Relaxed structures: Cu5Zn

Biaxial strain was applied to Cu5Zn in the (11-20) plane. Positive strain is tensile. Indices refer to the conventional cell of the ordered crystal (P-3m1). On the cubic axes of the simpler crystal in which Cu and Zn aren't told apart, (11-20) is of the type {110}. The atoms and the rest of the lattice relaxed, so that the only stress is the imposed one.

Cu5Zn (P-3m1), -2.4% biaxial strain in the (11-20) plane, relaxed in PBEsol (VASP):
{"group": "C2/m", "cell": {"a": 4.314, "b": 2.621, "c": 12.146, "beta": 90.0}, "sites": [["Cu", "2a", 0, 0, 0], ["Cu", "4i", 0.1667, 0.5, 0.3295], ["Cu", "4i", 0.1667, 0.5, 0.8353], ["Zn", "2c", 0, 0, 0.5]]}

Cu5Zn (P-3m1), -1.2% biaxial strain in the (11-20) plane, relaxed in PBEsol (VASP):
{"group": "C2/m", "cell": {"a": 4.367, "b": 2.586, "c": 12.296, "beta": 90.0}, "sites": [["Cu", "2a", 0, 0, 0], ["Cu", "4i", 0.1666, 0.5, 0.3294], ["Cu", "4i", 0.1667, 0.5, 0.8352], ["Zn", "2c", 0, 0, 0.5]]}

Cu5Zn (P-3m1), +1.2% biaxial strain in the (11-20) plane, relaxed in PBEsol (VASP):
{"group": "C2/m", "cell": {"a": 4.473, "b": 2.524, "c": 12.594, "beta": 90.0}, "sites": [["Cu", "2a", 0, 0, 0], ["Cu", "4i", 0.1665, 0.5, 0.3288], ["Cu", "4i", 0.1666, 0.5, 0.8355], ["Zn", "2c", 0, 0, 0.5]]}

Cu5Zn (P-3m1), +2.4% biaxial strain in the (11-20) plane, relaxed in PBEsol (VASP):
{"group": "C2/m", "cell": {"a": 4.526, "b": 2.503, "c": 12.744, "beta": 90.0}, "sites": [["Cu", "2a", 0, 0, 0], ["Cu", "4i", 0.1662, 0.5, 0.3283], ["Cu", "4i", 0.1664, 0.5, 0.8357], ["Zn", "2c", 0, 0, 0.5]]}

Cu5Zn (P-3m1), +2.4% biaxial strain in the (11-20) plane, other dimensions held, relaxed in PBEsol (VASP):
{"group": "C2/m", "cell": {"a": 4.526, "b": 2.552, "c": 12.744, "beta": 90.0}, "sites": [["Cu", "2a", 0, 0, 0], ["Cu", "4i", 0.1662, 0.5, 0.3283], ["Cu", "4i", 0.1665, 0.5, 0.8356], ["Zn", "2c", 0, 0, 0.5]]}
